Relaxed structures: CoNi2O3

Films of CoNi2O3 with (10-10) faces were cut to different thicknesses. Each has the bulk's composition, and bare surfaces. Indices refer to the conventional cell of the ordered crystal (P-3m1). On the cubic axes of the simpler crystal in which Co and Ni aren't told apart, (10-10) is of the type {211}. The in-plane lattice was held at the bulk's, and all atoms relaxed.

CoNi2O3 (P-3m1), spin-polarized, relaxed in PBEsol (VASP):
{"group": "P-3m1", "cell": {"a": 2.872, "c": 7.378}, "sites": [["Co", "1a", 0, 0, 0], ["Ni", "2d", "1/3", "2/3", 0.3369], ["O", "1b", 0, 0, 0.5], ["O", "2d", "1/3", "2/3", 0.8302]]}

The (10-10) surface of CoNi2O3 (P-3m1), 5.0 Å film, spin-polarized, relaxed in PBEsol (VASP):
12
Lattice="2.872 0 0 0 7.3783 0 0 0 17.1453" pbc="T T F"
O 0 0.926 5.804
Co 1.436 0.072 6.586
Ni 0 2.358 6.879
O 0 6.446 7.176
O 1.436 3.516 7.405
Ni 0 4.994 8.236
Ni 1.436 2.384 8.91
O 0 3.862 9.741
O 1.436 0.932 9.969
Ni 1.436 5.02 10.266
Co 0 7.306 10.559
O 1.436 6.452 11.341
